Relaxed structures: Ca3MnGa3Ge2

Films of Ca3MnGa3Ge2 with (10-10) faces were cut to different thicknesses. Each has the bulk's composition, and bare surfaces. Indices refer to the conventional cell of the ordered crystal (P-62m). The in-plane lattice was held at the bulk's, and all atoms relaxed.

Ca3MnGa3Ge2 (P-62m), spin-polarized, relaxed in PBEsol:
{"group": "P-62m", "cell": {"a": 6.952, "c": 4.246}, "sites": [["Ca", "3f", 0, 0.4241, 0], ["Ga", "3g", 0, 0.7639, 0.5], ["Ge", "2d", "1/3", "2/3", 0.5], ["Mn", "1a", 0, 0, 0]]}

The (10-10) surface of Ca3MnGa3Ge2 (P-62m), 6.0 Å film, spin-polarized, relaxed in r2SCAN:
9
Lattice="4.3435 0 0 0 7.0348 0 0 0 18.1129" pbc="T T F"
Ca 0 1.996 6.416
Ge 2.172 0 6.892
Ga 2.172 4.54 7.693
Ga 2.172 1.628 9.056
Mn 0 3.442 9.056
Ca 0 6.482 9.056
Ga 2.172 4.54 10.42
Ge 2.172 0 11.22
Ca 0 1.996 11.697

The (10-10) surface of Ca3MnGa3Ge2 (P-62m), 6.0 Å film, spin-polarized, relaxed in PBEsol:
9
Lattice="4.2574 0 0 0 6.9577 0 0 0 18.1129" pbc="T T F"
Ca 0 2.061 6.475
Ge 2.129 6.945 6.893
Ga 2.129 4.398 7.708
Ga 2.129 1.665 9.056
Mn 0 3.408 9.056
Ca 0 6.385 9.056
Ga 2.129 4.398 10.404
Ge 2.129 6.945 11.22
Ca 0 2.061 11.638

The (10-10) surface of Ca3MnGa3Ge2 (P-62m), 12.0 Å film, spin-polarized, relaxed in r2SCAN:
18
Lattice="4.3435 0 0 0 7.0348 0 0 0 24.1367" pbc="T T F"
Ca 0 2.008 6.479
Ge 2.172 0.032 7.002
Ga 2.172 4.496 7.736
Ga 2.172 1.751 9.021
Mn 0 3.484 9.042
Ca 0 6.506 9.001
Ga 2.172 4.371 10.496
Ge 2.172 7.018 11.109
Ca 0 1.989 11.617
Ca 0 5.506 12.52
Ge 2.172 3.501 13.027
Ga 2.172 0.854 13.641
Ca 0 2.989 15.136
Ga 2.172 5.269 15.116
Mn 0 7.002 15.095
Ga 2.172 0.979 16.401
Ge 2.172 3.55 17.135
Ca 0 5.525 17.658

The (10-10) surface of Ca3MnGa3Ge2 (P-62m), 12.0 Å film, spin-polarized, relaxed in PBEsol:
18
Lattice="4.2574 0 0 0 6.9577 0 0 0 24.1367" pbc="T T F"
Ca 0 2.052 6.55
Ge 2.129 0.026 7.011
Ga 2.129 4.409 7.805
Ga 2.129 1.765 9.035
Ca 0 6.418 9.026
Mn 0 3.446 9.076
Ga 2.129 4.282 10.508
Ge 2.129 6.935 11.092
Ca 0 1.977 11.609
Ca 0 5.456 12.528
Ge 2.129 3.456 13.045
Ga 2.129 0.803 13.629
Ca 0 2.939 15.111
Ga 2.129 5.243 15.102
Mn 0 6.925 15.061
Ga 2.129 0.931 16.331
Ge 2.129 3.505 17.126
Ca 0 5.531 17.586

The (10-10) surface of Ca3MnGa3Ge2 (P-62m), 18.1 Å film, spin-polarized, relaxed in r2SCAN:
27
Lattice="4.3435 0 0 0 7.0348 0 0 0 30.1604" pbc="T T F"
Ca 0 2 6.422
Ge 2.172 0.017 6.944
Ga 2.172 4.481 7.674
Ga 2.172 1.736 8.964
Mn 0 3.475 8.996
Ca 0 6.501 8.955
Ga 2.172 4.396 10.449
Ge 2.172 0.003 11.05
Ca 0 1.993 11.607
Ca 0 5.537 12.494
Ge 2.172 3.511 13.032
Ga 2.172 0.836 13.609
Mn 0 0.02 15.08
Ca 0 3.021 15.08
Ga 2.172 5.372 15.08
Ga 2.172 0.836 16.551
Ge 2.172 3.511 17.128
Ca 0 5.537 17.667
Ca 0 1.993 18.553
Ge 2.172 0.003 19.11
Ga 2.172 4.396 19.711
Ga 2.172 1.736 21.196
Mn 0 3.475 21.164
Ca 0 6.501 21.205
Ga 2.172 4.481 22.487
Ge 2.172 0.017 23.217
Ca 0 2 23.738

The (10-10) surface of Ca3MnGa3Ge2 (P-62m), 18.1 Å film, spin-polarized, relaxed in PBEsol:
27
Lattice="4.2574 0 0 0 6.9577 0 0 0 30.1604" pbc="T T F"
Ca 0 2.051 6.526
Ge 2.129 0.02 6.989
Ga 2.129 4.401 7.778
Ga 2.129 1.756 9.02
Ca 0 6.415 9.014
Mn 0 3.443 9.064
Ga 2.129 4.303 10.492
Ge 2.129 6.956 11.078
Ca 0 1.979 11.618
Ca 0 5.483 12.531
Ge 2.129 3.465 13.061
Ga 2.129 0.81 13.641
Mn 0 0.006 15.08
Ca 0 2.953 15.08
Ga 2.129 5.328 15.08
Ga 2.129 0.81 16.519
Ge 2.129 3.465 17.099
Ca 0 5.483 17.629
Ca 0 1.979 18.542
Ge 2.129 6.956 19.082
Ga 2.129 4.303 19.668
Ga 2.129 1.756 21.14
Mn 0 3.443 21.097
Ca 0 6.415 21.147
Ga 2.129 4.401 22.383
Ge 2.129 0.02 23.171
Ca 0 2.051 23.634
